Computed properties of Cd3AlGaSnO8 (Cm)

This crystal was derived from Cd3Ga2SnO8 (Cm; itself made from InGaZnO4 by substitution) by replacing 50% of the Ga by Al in an ordered pattern.

How was it computed?
VASP relaxed the cell in PBE, with PBE PAW potentials (O, Al, Ga_d, Cd, Sn_d), a 520 eV cutoff, Gaussian smearing of 0.02 eV. That geometry also served for the hybrid PBE0@PBE (GPAW). A copy was also relaxed with the machine-learned potential MACE-MPA-0.

Computing times, on virtual CPUs of a shared server
Method | k-points | One run
PBE (VASP) | 8×4×8 | not given
revTPSS (VASP) | 8×4×8 | not given
PBE0@PBE (GPAW) | 4×3×4 | 23 min on 8 CPUs
MACE-MPA-0 | n/a | 1 s on 1 CPU
One run is the wall time to compute the 14-atom cell from scratch, at fixed geometry with those k-points, plus any analysis of its bands, orbitals and charges, which differs between methods.

What does the calculation predict?
Method | Band gap (eV) | Formation energy (eV/atom) | Volume per atom (Å³) | Bulk modulus (GPa)
PBE | 0.64 | −1.610 | 13.06 | n/a
PBE0@PBE | 2.77 | n/a | n/a | n/a
MACE-MPA-0 | n/a | −1.775 | 13.03 | 135

In PBE the gap is indirect; the valence edge is mainly O p.

What is known of its stability?
At 0 K, MACE-MPA-0 finds no imaginary vibration in a supercell of 28 atoms. Its PBE energy of mixing from Cd3Ga2SnO8 and Cd3Al2SnO8 in the Cm structure is +3 meV/atom.

Where are the atoms?
The crystal is monoclinic (Cm). Its primitive cell in fractional coordinates:
a, b, c = 3.37, 5.963, 9.325 Å; α, β, γ = 97.06°, 100.41°, 90°
O 0.4508 0.1171 0.9015
O 0.07 0.3197 0.14
O 0.1787 0.0675 0.3575
O 0.2777 0.4352 0.5553
O 0.9544 0.6773 0.9087
O 0.5697 0.884 0.1393
O 0.6694 0.5495 0.3389
O 0.7842 0.9239 0.5684
Al 0.174 0.3872 0.3481
Ga 0.6786 0.8935 0.3571
Cd 0.3301 0.1255 0.6602
Cd 0.835 0.6156 0.6701
Cd 0.5161 0.5029 0.0322
Sn 0.0114 0.0011 0.0228